Relaxed structures: CoNi4Si10

A uniaxial stress strained CoNi4Si10 along [010]. Positive strain is tensile. Indices refer to the conventional cell of the ordered crystal (C2/m). On the cubic axes of the simpler crystal in which Co and Ni aren't told apart, [010] is of the type <110>. The atoms and the rest of the lattice relaxed, so that the only stress is the imposed one.

CoNi4Si10 (C2/m), -1.5% uniaxial strain along [010], relaxed in PBE (VASP):
{"group": "C2/m", "cell": {"a": 12.712, "b": 3.776, "c": 9.406, "beta": 119.07}, "sites": [["Co", "2b", 0, 0.5, 0], ["Ni", "4i", 0.1009, 0, 0.4022], ["Ni", "4i", 0.1994, 0.5, 0.8001], ["Si", "4i", 0.0004, 0.5, 0.2466], ["Si", "4i", 0.0987, 0, 0.148], ["Si", "4i", 0.099, 0, 0.6506], ["Si", "4i", 0.1975, 0.5, 0.0486], ["Si", "4i", 0.2014, 0.5, 0.5528]]}

CoNi4Si10 (C2/m), +1.5% uniaxial strain along [010], relaxed in PBE (VASP):
{"group": "C2/m", "cell": {"a": 12.683, "b": 3.891, "c": 9.357, "beta": 120.2}, "sites": [["Co", "2b", 0, 0.5, 0], ["Ni", "4i", 0.1011, 0, 0.4024], ["Ni", "4i", 0.1988, 0.5, 0.7999], ["Si", "4i", 0.0022, 0.5, 0.2488], ["Si", "4i", 0.0979, 0, 0.1467], ["Si", "4i", 0.1002, 0, 0.6525], ["Si", "4i", 0.1988, 0.5, 0.0507], ["Si", "4i", 0.1999, 0.5, 0.5508]]}

CoNi4Si10 (C2/m), +3% uniaxial strain along [010], relaxed in PBE (VASP):
{"group": "C2/m", "cell": {"a": 12.675, "b": 3.948, "c": 9.33, "beta": 120.78}, "sites": [["Co", "2b", 0, 0.5, 0], ["Ni", "4i", 0.1013, 0, 0.4026], ["Ni", "4i", 0.1985, 0.5, 0.7998], ["Si", "4i", 0.003, 0.5, 0.2498], ["Si", "4i", 0.0977, 0, 0.1462], ["Si", "4i", 0.1006, 0, 0.6534], ["Si", "4i", 0.1992, 0.5, 0.5499], ["Si", "4i", 0.1994, 0.5, 0.0518]]}

CoNi4Si10 (C2/m), +3% uniaxial strain along [010], other dimensions held, relaxed in PBE (VASP):
{"group": "C2/m", "cell": {"a": 12.694, "b": 3.948, "c": 9.382, "beta": 119.65}, "sites": [["Co", "2b", 0, 0.5, 0], ["Ni", "4i", 0.101, 0, 0.4022], ["Ni", "4i", 0.199, 0.5, 0.7999], ["Si", "4i", 0.0028, 0.5, 0.2496], ["Si", "4i", 0.0971, 0, 0.1455], ["Si", "4i", 0.101, 0, 0.6537], ["Si", "4i", 0.199, 0.5, 0.5494], ["Si", "4i", 0.1994, 0.5, 0.0517]]}
